Relaxed structures: NbPdCu4

In NbPdCu4, every Pd atom was replaced by Li or Zn. Each began in the structure of NbPdCu4, and the atoms and the lattice relaxed within its symmetry.

NbPdCu4 (F-43m), relaxed in optB86b-vdW (VASP):
{"group": "F-43m", "cell": {"a": 6.791}, "sites": [["Cu", "16e", 0.1247, 0.1247, 0.6247], ["Nb", "4a", 0, 0, 0], ["Pd", "4c", 0.25, 0.25, 0.25]]}

NbPdCu4 (F-43m), relaxed in r2SCAN+SOC (our DFT code):
{"group": "F-43m", "cell": {"a": 6.764}, "sites": [["Cu", "16e", 0.1247, 0.1247, 0.6247], ["Nb", "4a", 0, 0, 0], ["Pd", "4c", 0.25, 0.25, 0.25]]}

NbPdCu4 (F-43m), relaxed in MS1 (VASP):
{"group": "F-43m", "cell": {"a": 6.727}, "sites": [["Cu", "16e", 0.1247, 0.1247, 0.6247], ["Nb", "4a", 0, 0, 0], ["Pd", "4c", 0.25, 0.25, 0.25]]}

NbPdCu4 (F-43m), relaxed in HSE06 (our DFT code):
{"group": "F-43m", "cell": {"a": 6.795}, "sites": [["Cu", "16e", 0.1247, 0.1247, 0.6247], ["Nb", "4a", 0, 0, 0], ["Pd", "4c", 0.25, 0.25, 0.25]]}

NbLiCu4 (F-43m), relaxed in PBEsol (our DFT code):
{"group": "F-43m", "cell": {"a": 6.766}, "sites": [["Cu", "16e", 0.1247, 0.1247, 0.6247], ["Li", "4c", 0.25, 0.25, 0.25], ["Nb", "4a", 0, 0, 0]]}

NbLiCu4 (F-43m), relaxed in optB86b-vdW (VASP):
{"group": "F-43m", "cell": {"a": 6.835}, "sites": [["Cu", "16e", 0.1247, 0.1247, 0.6247], ["Li", "4c", 0.25, 0.25, 0.25], ["Nb", "4a", 0, 0, 0]]}

NbLiCu4 (F-43m), relaxed in r2SCAN+SOC (our DFT code):
{"group": "F-43m", "cell": {"a": 6.8}, "sites": [["Cu", "16e", 0.1246, 0.1246, 0.6246], ["Li", "4c", 0.25, 0.25, 0.25], ["Nb", "4a", 0, 0, 0]]}

NbLiCu4 (F-43m), relaxed in MS1 (VASP):
{"group": "F-43m", "cell": {"a": 6.762}, "sites": [["Cu", "16e", 0.1246, 0.1246, 0.6246], ["Li", "4c", 0.25, 0.25, 0.25], ["Nb", "4a", 0, 0, 0]]}

NbLiCu4 (F-43m), relaxed in HSE06 (our DFT code):
{"group": "F-43m", "cell": {"a": 6.856}, "sites": [["Cu", "16e", 0.1248, 0.1248, 0.6248], ["Li", "4c", 0.25, 0.25, 0.25], ["Nb", "4a", 0, 0, 0]]}

NbZnCu4 (F-43m), relaxed in PBEsol (our DFT code):
{"group": "F-43m", "cell": {"a": 6.753}, "sites": [["Cu", "16e", 0.125, 0.125, 0.625], ["Nb", "4a", 0, 0, 0], ["Zn", "4c", 0.25, 0.25, 0.25]]}

NbZnCu4 (F-43m), relaxed in optB86b-vdW (VASP):
{"group": "F-43m", "cell": {"a": 6.818}, "sites": [["Cu", "16e", 0.125, 0.125, 0.625], ["Nb", "4a", 0, 0, 0], ["Zn", "4c", 0.25, 0.25, 0.25]]}

NbZnCu4 (F-43m), relaxed in r2SCAN+SOC (our DFT code):
{"group": "F-43m", "cell": {"a": 6.783}, "sites": [["Cu", "16e", 0.125, 0.125, 0.625], ["Nb", "4a", 0, 0, 0], ["Zn", "4c", 0.25, 0.25, 0.25]]}

NbZnCu4 (F-43m), relaxed in MS1 (VASP):
{"group": "F-43m", "cell": {"a": 6.756}, "sites": [["Cu", "16e", 0.125, 0.125, 0.625], ["Nb", "4a", 0, 0, 0], ["Zn", "4c", 0.25, 0.25, 0.25]]}

NbZnCu4 (F-43m), relaxed in HSE06 (our DFT code):
{"group": "F-43m", "cell": {"a": 6.838}, "sites": [["Cu", "16e", 0.1251, 0.1251, 0.6251], ["Nb", "4a", 0, 0, 0], ["Zn", "4c", 0.25, 0.25, 0.25]]}

NbLiCu4 (F-43m), held on the lattice of NbPdCu4, relaxed in r2SCAN (our DFT code):
{"group": "F-43m", "cell": {"a": 6.764}, "sites": [["Cu", "16e", 0.1246, 0.1246, 0.6246], ["Li", "4c", 0.25, 0.25, 0.25], ["Nb", "4a", 0, 0, 0]]}

NbLiCu4 (F-43m), held on the lattice of NbPdCu4, relaxed in PBEsol (our DFT code):
{"group": "F-43m", "cell": {"a": 6.73}, "sites": [["Cu", "16e", 0.1247, 0.1247, 0.6247], ["Li", "4c", 0.25, 0.25, 0.25], ["Nb", "4a", 0, 0, 0]]}

NbLiCu4 (F-43m), held on the lattice of NbPdCu4, relaxed in optB86b-vdW (VASP):
{"group": "F-43m", "cell": {"a": 6.791}, "sites": [["Cu", "16e", 0.1246, 0.1246, 0.6246], ["Li", "4c", 0.25, 0.25, 0.25], ["Nb", "4a", 0, 0, 0]]}

NbLiCu4 (F-43m), held on the lattice of NbPdCu4, relaxed in r2SCAN+SOC (our DFT code):
{"group": "F-43m", "cell": {"a": 6.764}, "sites": [["Cu", "16e", 0.1246, 0.1246, 0.6246], ["Li", "4c", 0.25, 0.25, 0.25], ["Nb", "4a", 0, 0, 0]]}

NbLiCu4 (F-43m), held on the lattice of NbPdCu4, relaxed in MS1 (VASP):
{"group": "F-43m", "cell": {"a": 6.727}, "sites": [["Cu", "16e", 0.1246, 0.1246, 0.6246], ["Li", "4c", 0.25, 0.25, 0.25], ["Nb", "4a", 0, 0, 0]]}

NbLiCu4 (F-43m), held on the lattice of NbPdCu4, relaxed in HSE06 (our DFT code):
{"group": "F-43m", "cell": {"a": 6.795}, "sites": [["Cu", "16e", 0.1247, 0.1247, 0.6247], ["Li", "4c", 0.25, 0.25, 0.25], ["Nb", "4a", 0, 0, 0]]}
